Computed properties of PtCoSi4 (R-3m)

PtCoSi4 was built from RuCoSi4 (R-3m; itself made from CoSi2 by substitution) by replacing Ru by Pt.

VASP relaxed the cell in PBE, with PBE PAW potentials (Si, Co, Pt), a 450 eV cutoff, Gaussian smearing of 0.1 eV. A copy was also relaxed with the machine-learned potential MACE-MPA-0.

Computing times, on virtual CPUs of a shared server
Method | k-points | One run
PBE (VASP) | 11×11×11 | 2.4 min on 1 CPU
LAK (VASP) | 11×11×11 | 6.6 min on 4 CPUs
MACE-MPA-0 | n/a | under 1 s on 1 CPU
One run is the wall time to compute the 6-atom cell from scratch, at fixed geometry with those k-points, plus any analysis of its bands, orbitals and charges, which differs between methods.

The density of states is a broadened average over interpolated bands, and can be 20% or more from the value at the Fermi level itself. The properties listed below are for a state with no moment on Co.

{"space_group": "R-3m (No. 166, hexagonal axes)", "abc_angstrom": [3.909, 3.909, 19.714], "angles": [90, 90, 120], "sites": [["Si", "6c", 0, 0, 0.1307], ["Si", "6c", 0, 0, 0.3843], ["Co", "3b", 0, 0, 0.5], ["Pt", "3a", 0, 0, 0]]}

At 0 K, MACE-MPA-0 finds no imaginary vibration in a supercell of 24 atoms.

Formation energy (eV/atom): PBE gives −0.462, MACE-MPA-0 gives −0.460
Volume per atom (Å³): PBE gives 14.49, MACE-MPA-0 gives 14.62
Bulk modulus (GPa): MACE-MPA-0 gives 164
Density of states at E_F (states/eV per atom): PBE gives 0.20

It has no band gap in PBE.